Relaxed structures: Ba5SrLa2In8

Biaxial strain was applied to Ba5SrLa2In8 in the (100) plane. Positive strain is tensile. Indices refer to the conventional cell of the ordered crystal (I4/mmm). On the tetragonal axes of the simpler crystal in which Sr and Ba aren't told apart, (100) is of the type {110}. The atoms and the rest of the lattice relaxed, so that the only stress is the imposed one.

Ba5SrLa2In8 (I4/mmm), relaxed in HSE03:
{"group": "I4/mmm", "cell": {"a": 5.887, "c": 33.459}, "sites": [["Ba", "2b", 0, 0, 0.5], ["Ba", "4e", 0, 0, 0.1273], ["Ba", "4e", 0, 0, 0.3699], ["In", "8g", 0, 0.5, 0.0607], ["In", "8g", 0, 0.5, 0.198], ["La", "4e", 0, 0, 0.2495], ["Sr", "2a", 0, 0, 0]]}

Ba5SrLa2In8 (I4/mmm), -1% biaxial strain in the (100) plane, relaxed in r2SCAN:
{"group": "Immm", "cell": {"a": 5.827, "b": 5.909, "c": 32.956}, "sites": [["Ba", "2c", 0, 0, 0.5], ["Ba", "4i", 0, 0, 0.1269], ["Ba", "4i", 0, 0, 0.3704], ["In", "4j", 0, 0.5, 0.0603], ["In", "4j", 0, 0.5, 0.1977], ["In", "4j", 0, 0.5, 0.3024], ["In", "4j", 0, 0.5, 0.44], ["La", "4i", 0, 0, 0.2496], ["Sr", "2a", 0, 0, 0]]}

Ba5SrLa2In8 (I4/mmm), -1% biaxial strain in the (100) plane, relaxed in PBEsol:
{"group": "Immm", "cell": {"a": 5.704, "b": 5.784, "c": 32.556}, "sites": [["Ba", "2c", 0, 0, 0.5], ["Ba", "4i", 0, 0, 0.127], ["Ba", "4i", 0, 0, 0.3705], ["In", "4j", 0, 0.5, 0.0608], ["In", "4j", 0, 0.5, 0.1969], ["In", "4j", 0, 0.5, 0.3031], ["In", "4j", 0, 0.5, 0.4395], ["La", "4i", 0, 0, 0.2496], ["Sr", "2a", 0, 0, 0]]}

Ba5SrLa2In8 (I4/mmm), -1% biaxial strain in the (100) plane, relaxed in HSE06:
{"group": "Immm", "cell": {"a": 5.825, "b": 5.903, "c": 33.082}, "sites": [["Ba", "2c", 0, 0, 0.5], ["Ba", "4i", 0, 0, 0.1271], ["Ba", "4i", 0, 0, 0.3702], ["In", "4j", 0, 0.5, 0.0605], ["In", "4j", 0, 0.5, 0.1978], ["In", "4j", 0, 0.5, 0.3022], ["In", "4j", 0, 0.5, 0.4398], ["La", "4i", 0, 0, 0.2495], ["Sr", "2a", 0, 0, 0]]}

Ba5SrLa2In8 (I4/mmm), -1% biaxial strain in the (100) plane, relaxed in HSE03:
{"group": "Immm", "cell": {"a": 5.829, "b": 5.907, "c": 33.129}, "sites": [["Ba", "2c", 0, 0, 0.5], ["Ba", "4i", 0, 0, 0.1271], ["Ba", "4i", 0, 0, 0.3702], ["In", "4j", 0, 0.5, 0.0606], ["In", "4j", 0, 0.5, 0.1978], ["In", "4j", 0, 0.5, 0.3023], ["In", "4j", 0, 0.5, 0.4397], ["La", "4i", 0, 0, 0.2495], ["Sr", "2a", 0, 0, 0]]}

Ba5SrLa2In8 (I4/mmm), +1% biaxial strain in the (100) plane, relaxed in r2SCAN:
{"group": "Immm", "cell": {"a": 5.863, "b": 5.944, "c": 33.622}, "sites": [["Ba", "2c", 0, 0, 0.5], ["Ba", "4i", 0, 0, 0.1272], ["Ba", "4i", 0, 0, 0.3699], ["In", "4j", 0, 0.5, 0.0608], ["In", "4j", 0, 0.5, 0.1983], ["In", "4j", 0, 0.5, 0.3018], ["In", "4j", 0, 0.5, 0.4395], ["La", "4i", 0, 0, 0.2495], ["Sr", "2a", 0, 0, 0]]}

Ba5SrLa2In8 (I4/mmm), +1% biaxial strain in the (100) plane, relaxed in PBEsol:
{"group": "Immm", "cell": {"a": 5.739, "b": 5.819, "c": 33.214}, "sites": [["Ba", "2c", 0, 0, 0.5], ["Ba", "4i", 0, 0, 0.1273], ["Ba", "4i", 0, 0, 0.3699], ["In", "4j", 0, 0.5, 0.0612], ["In", "4j", 0, 0.5, 0.1976], ["In", "4j", 0, 0.5, 0.3025], ["In", "4j", 0, 0.5, 0.439], ["La", "4i", 0, 0, 0.2496], ["Sr", "2a", 0, 0, 0]]}

Ba5SrLa2In8 (I4/mmm), +1% biaxial strain in the (100) plane, relaxed in HSE06:
{"group": "Immm", "cell": {"a": 5.864, "b": 5.943, "c": 33.751}, "sites": [["Ba", "2c", 0, 0, 0.5], ["Ba", "4i", 0, 0, 0.1275], ["Ba", "4i", 0, 0, 0.3696], ["In", "4j", 0, 0.5, 0.061], ["In", "4j", 0, 0.5, 0.1985], ["In", "4j", 0, 0.5, 0.3016], ["In", "4j", 0, 0.5, 0.4393], ["La", "4i", 0, 0, 0.2495], ["Sr", "2a", 0, 0, 0]]}

Ba5SrLa2In8 (I4/mmm), +1% biaxial strain in the (100) plane, relaxed in HSE03:
{"group": "Immm", "cell": {"a": 5.867, "b": 5.946, "c": 33.799}, "sites": [["Ba", "2c", 0, 0, 0.5], ["Ba", "4i", 0, 0, 0.1275], ["Ba", "4i", 0, 0, 0.3696], ["In", "4j", 0, 0.5, 0.0611], ["In", "4j", 0, 0.5, 0.1984], ["In", "4j", 0, 0.5, 0.3017], ["In", "4j", 0, 0.5, 0.4392], ["La", "4i", 0, 0, 0.2495], ["Sr", "2a", 0, 0, 0]]}

Ba5SrLa2In8 (I4/mmm), +2% biaxial strain in the (100) plane, relaxed in r2SCAN:
{"group": "Immm", "cell": {"a": 5.84, "b": 6.003, "c": 33.954}, "sites": [["Ba", "2c", 0, 0, 0.5], ["Ba", "4i", 0, 0, 0.1274], ["Ba", "4i", 0, 0, 0.3695], ["In", "4j", 0, 0.5, 0.0613], ["In", "4j", 0, 0.5, 0.1986], ["In", "4j", 0, 0.5, 0.3015], ["In", "4j", 0, 0.5, 0.4394], ["La", "4i", 0, 0, 0.2495], ["Sr", "2a", 0, 0, 0]]}

Ba5SrLa2In8 (I4/mmm), +2% biaxial strain in the (100) plane, relaxed in PBEsol:
{"group": "Immm", "cell": {"a": 5.717, "b": 5.877, "c": 33.543}, "sites": [["Ba", "2c", 0, 0, 0.5], ["Ba", "4i", 0, 0, 0.1274], ["Ba", "4i", 0, 0, 0.3696], ["In", "4j", 0, 0.5, 0.0616], ["In", "4j", 0, 0.5, 0.1979], ["In", "4j", 0, 0.5, 0.3022], ["In", "4j", 0, 0.5, 0.439], ["La", "4i", 0, 0, 0.2495], ["Sr", "2a", 0, 0, 0]]}

Ba5SrLa2In8 (I4/mmm), +2% biaxial strain in the (100) plane, relaxed in HSE06:
{"group": "Immm", "cell": {"a": 5.844, "b": 6.001, "c": 34.085}, "sites": [["Ba", "2c", 0, 0, 0.5], ["Ba", "4i", 0, 0, 0.1276], ["Ba", "4i", 0, 0, 0.3692], ["In", "4j", 0, 0.5, 0.0615], ["In", "4j", 0, 0.5, 0.1988], ["In", "4j", 0, 0.5, 0.3013], ["In", "4j", 0, 0.5, 0.4392], ["La", "4i", 0, 0, 0.2495], ["Sr", "2a", 0, 0, 0]]}

Ba5SrLa2In8 (I4/mmm), +2% biaxial strain in the (100) plane, relaxed in HSE03:
{"group": "Immm", "cell": {"a": 5.847, "b": 6.005, "c": 34.133}, "sites": [["Ba", "2c", 0, 0, 0.5], ["Ba", "4i", 0, 0, 0.1276], ["Ba", "4i", 0, 0, 0.3693], ["In", "4j", 0, 0.5, 0.0615], ["In", "4j", 0, 0.5, 0.1987], ["In", "4j", 0, 0.5, 0.3014], ["In", "4j", 0, 0.5, 0.4391], ["La", "4i", 0, 0, 0.2495], ["Sr", "2a", 0, 0, 0]]}

Ba5SrLa2In8 (I4/mmm), +2% biaxial strain in the (100) plane, other dimensions held, relaxed in r2SCAN:
{"group": "Immm", "cell": {"a": 5.886, "b": 6.003, "c": 33.954}, "sites": [["Ba", "2c", 0, 0, 0.5], ["Ba", "4i", 0, 0, 0.1274], ["Ba", "4i", 0, 0, 0.3695], ["In", "4j", 0, 0.5, 0.0611], ["In", "4j", 0, 0.5, 0.1987], ["In", "4j", 0, 0.5, 0.3014], ["In", "4j", 0, 0.5, 0.4394], ["La", "4i", 0, 0, 0.2495], ["Sr", "2a", 0, 0, 0]]}

Ba5SrLa2In8 (I4/mmm), +2% biaxial strain in the (100) plane, other dimensions held, relaxed in PBEsol:
{"group": "Immm", "cell": {"a": 5.762, "b": 5.877, "c": 33.543}, "sites": [["Ba", "2c", 0, 0, 0.5], ["Ba", "4i", 0, 0, 0.1274], ["Ba", "4i", 0, 0, 0.3696], ["In", "4j", 0, 0.5, 0.0614], ["In", "4j", 0, 0.5, 0.198], ["In", "4j", 0, 0.5, 0.3021], ["In", "4j", 0, 0.5, 0.439], ["La", "4i", 0, 0, 0.2495], ["Sr", "2a", 0, 0, 0]]}

Ba5SrLa2In8 (I4/mmm), +2% biaxial strain in the (100) plane, other dimensions held, relaxed in HSE06:
{"group": "Immm", "cell": {"a": 5.884, "b": 6.001, "c": 34.085}, "sites": [["Ba", "2c", 0, 0, 0.5], ["Ba", "4i", 0, 0, 0.1276], ["Ba", "4i", 0, 0, 0.3692], ["In", "4j", 0, 0.5, 0.0613], ["In", "4j", 0, 0.5, 0.1989], ["In", "4j", 0, 0.5, 0.3012], ["In", "4j", 0, 0.5, 0.4392], ["La", "4i", 0, 0, 0.2495], ["Sr", "2a", 0, 0, 0]]}

Ba5SrLa2In8 (I4/mmm), +2% biaxial strain in the (100) plane, other dimensions held, relaxed in HSE03:
{"group": "Immm", "cell": {"a": 5.888, "b": 6.005, "c": 34.133}, "sites": [["Ba", "2c", 0, 0, 0.5], ["Ba", "4i", 0, 0, 0.1276], ["Ba", "4i", 0, 0, 0.3692], ["In", "4j", 0, 0.5, 0.0614], ["In", "4j", 0, 0.5, 0.1989], ["In", "4j", 0, 0.5, 0.3012], ["In", "4j", 0, 0.5, 0.4391], ["La", "4i", 0, 0, 0.2495], ["Sr", "2a", 0, 0, 0]]}
